Crystal record: Fe4RbKSe4 (P4/mmm)

This crystal was derived from Fe2TlSe2 (I4/mmm) by replacing Tl by K, then making a 1 + 1 superlattice of K and Rb (001) planes.

Structure relaxed by PBEsol in the program VASP. Also run on that structure: the hybrid HSE06 (VASP) and r2SCAN (VASP). Relaxed separately: the machine-learned potential PET-OMat-S.

Computing times, on virtual CPUs of a shared Intel Xeon server
Method | k-points | One run
PBEsol (VASP) | 9×9×2 | not given
r2SCAN (VASP) | 9×9×2 | not given
HSE06 (VASP) | 5×5×1 | not given
PET-OMat-S | n/a | under 1 s on 1 CPU
PBEsol+DMFT (w2dynamics) | 10×10×2 | 17 min on 8 CPUs
One run is the wall time to compute the 10-atom cell from scratch, at fixed geometry with those k-points, plus any analysis of its bands, orbitals and charges, which differs between methods. DMFT's k-points and times are for primitive cells, which can have fewer atoms, and one run covers its bands and all the iterations of its loop.

The density of states is a broadened average over interpolated bands, and can be 20% or more from the value at the Fermi level itself. The spins were started parallel, and another order may lie lower. The k-mesh alone can make changes of about 3% in the density of states, so its trend here is hardly resolved.

The crystal is tetragonal (P4/mmm). Its primitive cell in extended XYZ format, in Å:
10
Lattice="3.697 0 0 0 3.697 0 0 0 14.8582" pbc="T T T"
Fe 0 1.848 3.784
Fe 1.848 0 11.074
Fe 1.848 0 3.784
Fe 0 1.848 11.074
Se 0 0 5.386
Se 1.848 1.848 12.67
Se 1.848 1.848 2.188
Se 0 0 9.472
Rb 0 0 0
K 1.848 1.848 7.429

Property | Method and value
Formation energy (eV/atom) | PBEsol gives −0.480, PET-OMat-S gives −0.461
Spin moment per atom (μB) | PBEsol gives 1.15, HSE06 gives 1.40, r2SCAN gives 1.31
Volume per atom (Å³) | PBEsol gives 20.31, PET-OMat-S gives 21.60
Bulk modulus (GPa) | PET-OMat-S gives 22
Density of states within 0.4 eV of E_F (states/eV per atom) | PBEsol gives 0.65, r2SCAN gives 0.61

It has no band gap in PBEsol, and the states at the Fermi level are mainly Fe d. Dynamical mean-field theory (PBEsol+DMFT in w2dynamics; U = 6.6 eV and J = 0.82 eV on Fe d; a static U of 3 eV on Se p) describes the paramagnet at 600 K. Such results depend on U and J, and some true Mott insulators stay metals. The paramagnet is a bad metal, in which d electrons of Fe scatter too strongly to form quasiparticles, so it has no mass enhancement. It has unscreened d moments of up to 2.6 μB.

At 0 K, PET-OMat-S finds no imaginary vibration in a supercell of 40 atoms.